Relaxed structures: Na2CdTiO4

In Na2CdTiO4, a fraction x of the Na atoms was replaced by Li. Every composition used one cell of 8 atoms with 2 of these sites, and the atoms and the lattice relaxed.

Na2CdTiO4 (I-4), relaxed in MS-PBEl (VASP):
{"group": "I-4", "cell": {"a": 5.162, "c": 9.336}, "sites": [["Cd", "2b", 0, 0, 0.5], ["Na", "2a", 0, 0, 0], ["Na", "2d", 0, 0.5, 0.75], ["O", "8g", 0.1983, 0.2833, 0.3609], ["Ti", "2c", 0, 0.5, 0.25]]}

Na2CdTiO4 (I-4), relaxed in r2SCAN+D3(BJ) (our DFT code):
{"group": "I-4", "cell": {"a": 5.074, "c": 9.164}, "sites": [["Cd", "2b", 0, 0, 0.5], ["Na", "2a", 0, 0, 0], ["Na", "2d", 0, 0.5, 0.75], ["O", "8g", 0.2025, 0.2823, 0.3615], ["Ti", "2c", 0, 0.5, 0.25]]}

NaLiCdTiO4 (I-4), relaxed in PBEsol (our DFT code):
{"group": "I-4", "cell": {"a": 5.0, "c": 8.483}, "sites": [["Cd", "2b", 0, 0, 0.5], ["Li", "2a", 0, 0, 0], ["Na", "2d", 0, 0.5, 0.75], ["O", "8g", 0.1961, 0.7259, 0.1273], ["Ti", "2c", 0, 0.5, 0.25]]}

NaLiCdTiO4 (I-4), relaxed in MS-PBEl (VASP):
{"group": "I-4", "cell": {"a": 5.048, "c": 8.694}, "sites": [["Cd", "2b", 0, 0, 0.5], ["Li", "2a", 0, 0, 0], ["Na", "2d", 0, 0.5, 0.75], ["O", "8g", 0.1945, 0.7252, 0.1287], ["Ti", "2c", 0, 0.5, 0.25]]}

NaLiCdTiO4 (I-4), relaxed in r2SCAN+D3(BJ) (our DFT code):
{"group": "I-4", "cell": {"a": 5.007, "c": 8.334}, "sites": [["Cd", "2b", 0, 0, 0.5], ["Li", "2a", 0, 0, 0], ["Na", "2d", 0, 0.5, 0.75], ["O", "8g", 0.1949, 0.7286, 0.1269], ["Ti", "2c", 0, 0.5, 0.25]]}

Li2CdTiO4 (I-4), relaxed in PBEsol (our DFT code):
{"group": "I-4", "cell": {"a": 4.575, "c": 9.247}, "sites": [["Cd", "2b", 0, 0, 0.5], ["Li", "2a", 0, 0, 0], ["Li", "2d", 0, 0.5, 0.75], ["O", "8g", 0.2136, 0.7503, 0.1385], ["Ti", "2c", 0, 0.5, 0.25]]}

Li2CdTiO4 (I-4), relaxed in MS-PBEl (VASP):
{"group": "I-4", "cell": {"a": 4.64, "c": 9.361}, "sites": [["Cd", "2b", 0, 0, 0.5], ["Li", "2a", 0, 0, 0], ["Li", "2d", 0, 0.5, 0.75], ["O", "8g", 0.2118, 0.7489, 0.1391], ["Ti", "2c", 0, 0.5, 0.25]]}

Li2CdTiO4 (I-4), relaxed in r2SCAN+D3(BJ) (our DFT code):
{"group": "I-4", "cell": {"a": 4.549, "c": 9.256}, "sites": [["Cd", "2b", 0, 0, 0.5], ["Li", "2a", 0, 0, 0], ["Li", "2d", 0, 0.5, 0.75], ["O", "8g", 0.2131, 0.753, 0.1386], ["Ti", "2c", 0, 0.5, 0.25]]}
